Relaxed structures: Mg2ZnGa9

In Mg2ZnGa9, one Ga atom in 18 (site 3 of 4) was replaced by Al, Cd or Sn. All runs used one cell of 24 atoms, in which the atoms and the lattice relaxed.

Al substituting for Ga (site 3 of 4) in Mg2ZnGa9 (P4/mmm), 1 in 18, relaxed in r2SCAN:
{"group": "I4mm", "cell": {"a": 5.857, "c": 24.472}, "sites": [["Al", "2a", 0, 0, 0.8412], ["Ga", "2a", 0, 0, 0.1778], ["Ga", "2a", 0, 0, 0.3234], ["Ga", "2a", 0, 0, 0.5057], ["Ga", "2a", 0, 0, 0.6586], ["Ga", "2a", 0, 0, 0.9935], ["Ga", "8c", 0.2352, 0.2352, 0.7513], ["Ga", "8c", 0.2392, 0.2392, 0.0804], ["Ga", "8c", 0.2405, 0.2405, 0.4183], ["Mg", "4b", 0, 0.5, 0.1668], ["Mg", "4b", 0, 0.5, 0.334], ["Zn", "4b", 0, 0.5, 0.4992]]}

Al substituting for Ga (site 3 of 4) in Mg2ZnGa9 (P4/mmm), 1 in 18, relaxed in PBEsol:
{"group": "I4mm", "cell": {"a": 5.852, "c": 24.389}, "sites": [["Al", "2a", 0, 0, 0.8345], ["Ga", "2a", 0, 0, 0.1687], ["Ga", "2a", 0, 0, 0.3321], ["Ga", "2a", 0, 0, 0.4996], ["Ga", "2a", 0, 0, 0.6663], ["Ga", "2a", 0, 0, 0.9994], ["Ga", "8c", 0.2469, 0.2469, 0.751], ["Ga", "8c", 0.2495, 0.2495, 0.0804], ["Ga", "8c", 0.2499, 0.2499, 0.4185], ["Mg", "4b", 0, 0.5, 0.1666], ["Mg", "4b", 0, 0.5, 0.3338], ["Zn", "4b", 0, 0.5, 0.4994]]}

Cd substituting for Ga (site 3 of 4) in Mg2ZnGa9 (P4/mmm), 1 in 18, relaxed in r2SCAN:
{"group": "I4mm", "cell": {"a": 5.884, "c": 24.581}, "sites": [["Cd", "2a", 0, 0, 0.8312], ["Ga", "2a", 0, 0, 0.0008], ["Ga", "2a", 0, 0, 0.1638], ["Ga", "2a", 0, 0, 0.335], ["Ga", "2a", 0, 0, 0.5], ["Ga", "2a", 0, 0, 0.6708], ["Ga", "8c", 0.2407, 0.2407, 0.2489], ["Ga", "8c", 0.2478, 0.2478, 0.5806], ["Ga", "8c", 0.2479, 0.2479, 0.4204], ["Mg", "4b", 0, 0.5, 0.1661], ["Mg", "4b", 0, 0.5, 0.3333], ["Zn", "4b", 0, 0.5, 0]]}

Cd substituting for Ga (site 3 of 4) in Mg2ZnGa9 (P4/mmm), 1 in 18, relaxed in PBEsol:
{"group": "I4mm", "cell": {"a": 5.872, "c": 24.56}, "sites": [["Cd", "2a", 0, 0, 0.8324], ["Ga", "2a", 0, 0, 0.0001], ["Ga", "2a", 0, 0, 0.1645], ["Ga", "2a", 0, 0, 0.334], ["Ga", "2a", 0, 0, 0.501], ["Ga", "2a", 0, 0, 0.6686], ["Ga", "8c", 0.2433, 0.2433, 0.2489], ["Ga", "8c", 0.2469, 0.2469, 0.4205], ["Ga", "8c", 0.2494, 0.2494, 0.5805], ["Mg", "4b", 0, 0.5, 0.166], ["Mg", "4b", 0, 0.5, 0.3335], ["Zn", "4b", 0, 0.5, 0.0002]]}

Sn substituting for Ga (site 3 of 4) in Mg2ZnGa9 (P4/mmm), 1 in 18, relaxed in r2SCAN (doubtful: the cells may differ in a second way, such as a distortion that only some of them made, so their differences needn't come from the stated change):
{"group": "I4mm", "cell": {"a": 5.866, "c": 25.359}, "sites": [["Ga", "2a", 0, 0, 0.0132], ["Ga", "2a", 0, 0, 0.1457], ["Ga", "2a", 0, 0, 0.3531], ["Ga", "2a", 0, 0, 0.4895], ["Ga", "2a", 0, 0, 0.687], ["Ga", "8c", 0.222, 0.222, 0.2466], ["Ga", "8c", 0.2311, 0.2311, 0.5791], ["Ga", "8c", 0.2342, 0.2342, 0.923], ["Mg", "4b", 0, 0.5, 0.1641], ["Mg", "4b", 0, 0.5, 0.3352], ["Sn", "2a", 0, 0, 0.8155], ["Zn", "4b", 0, 0.5, 0.0013]]}

Sn substituting for Ga (site 3 of 4) in Mg2ZnGa9 (P4/mmm), 1 in 18, relaxed in PBEsol:
{"group": "I4mm", "cell": {"a": 5.91, "c": 24.642}, "sites": [["Ga", "2a", 0, 0, 0.0061], ["Ga", "2a", 0, 0, 0.155], ["Ga", "2a", 0, 0, 0.3407], ["Ga", "2a", 0, 0, 0.4968], ["Ga", "2a", 0, 0, 0.6758], ["Ga", "8c", 0.2305, 0.2305, 0.2473], ["Ga", "8c", 0.2391, 0.2391, 0.5803], ["Ga", "8c", 0.245, 0.245, 0.9222], ["Mg", "4b", 0, 0.5, 0.1649], ["Mg", "4b", 0, 0.5, 0.3342], ["Sn", "2a", 0, 0, 0.8252], ["Zn", "4b", 0, 0.5, 0.0015]]}
